Relaxed structures: Cs2GaCl5

In Cs2GaCl5, a fraction x of the Cs atoms was replaced by K. Every composition used one cell of 8 atoms with 2 of these sites, and the atoms and the lattice relaxed.

Cs2GaCl5 (I4mm), relaxed in BLYP (our DFT code):
{"group": "I4mm", "cell": {"a": 7.973, "c": 10.093}, "sites": [["Cl", "2a", 0, 0, 0.0155], ["Cl", "8c", 0.2071, 0.2071, 0.7406], ["Cs", "4b", 0, 0.5, 0.0014], ["Ga", "2a", 0, 0, 0.7917]]}

Cs2GaCl5 (I4mm), relaxed in r2SCAN+D3(BJ)-ATM (our DFT code):
{"group": "I4mm", "cell": {"a": 7.473, "c": 9.678}, "sites": [["Cl", "2a", 0, 0, 0.021], ["Cl", "8c", 0.2156, 0.2156, 0.7415], ["Cs", "4b", 0, 0.5, 0.4965], ["Ga", "2a", 0, 0, 0.7924]]}

CsKGaCl5 (Imm2), unstable to distortion according to a learned potential, relaxed in PBEsol (VASP):
{"group": "Imm2", "cell": {"a": 7.297, "b": 7.355, "c": 9.318}, "sites": [["Cl", "2a", 0, 0, 0.9729], ["Cl", "8e", 0.2196, 0.2189, 0.262], ["Cs", "2b", 0, 0.5, 0.0065], ["Ga", "2a", 0, 0, 0.2093], ["K", "2b", 0, 0.5, 0.4908]]}

CsKGaCl5 (Imm2), unstable to distortion according to a learned potential, relaxed in BLYP (our DFT code):
{"group": "Imm2", "cell": {"a": 7.675, "b": 8.018, "c": 10.049}, "sites": [["Cl", "2a", 0, 0, 0.0073], ["Cl", "8e", 0.2157, 0.205, 0.7311], ["Cs", "2b", 0, 0.5, 0.5086], ["Ga", "2a", 0, 0, 0.783], ["K", "2b", 0, 0.5, 0.0495]]}

CsKGaCl5 (Imm2), unstable to distortion according to a learned potential, relaxed in r2SCAN+D3(BJ)-ATM (our DFT code):
{"group": "Imm2", "cell": {"a": 7.239, "b": 7.406, "c": 9.387}, "sites": [["Cl", "2a", 0, 0, 0.9742], ["Cl", "8e", 0.2219, 0.2179, 0.2604], ["Cs", "2b", 0, 0.5, 0.0085], ["Ga", "2a", 0, 0, 0.2089], ["K", "2b", 0, 0.5, 0.4942]]}

K2GaCl5 (I4mm), unstable to distortion according to a learned potential, relaxed in PBEsol (VASP):
{"group": "I4mm", "cell": {"a": 7.214, "c": 8.832}, "sites": [["Cl", "2a", 0, 0, 0.0386], ["Cl", "8c", 0.2224, 0.2224, 0.7364], ["Ga", "2a", 0, 0, 0.791], ["K", "4b", 0, 0.5, 0.4987]]}

K2GaCl5 (I4mm), unstable to distortion according to a learned potential, relaxed in BLYP (our DFT code):
{"group": "I4mm", "cell": {"a": 7.593, "c": 9.357}, "sites": [["Cl", "2a", 0, 0, 0.0254], ["Cl", "8c", 0.2169, 0.2169, 0.732], ["Ga", "2a", 0, 0, 0.7864], ["K", "4b", 0, 0.5, 0.0164]]}

K2GaCl5 (I4mm), unstable to distortion according to a learned potential, relaxed in r2SCAN+D3(BJ)-ATM (our DFT code):
{"group": "I4mm", "cell": {"a": 7.211, "c": 8.827}, "sites": [["Cl", "2a", 0, 0, 0.0379], ["Cl", "8c", 0.2229, 0.2229, 0.7374], ["Ga", "2a", 0, 0, 0.7907], ["K", "4b", 0, 0.5, 0.4972]]}
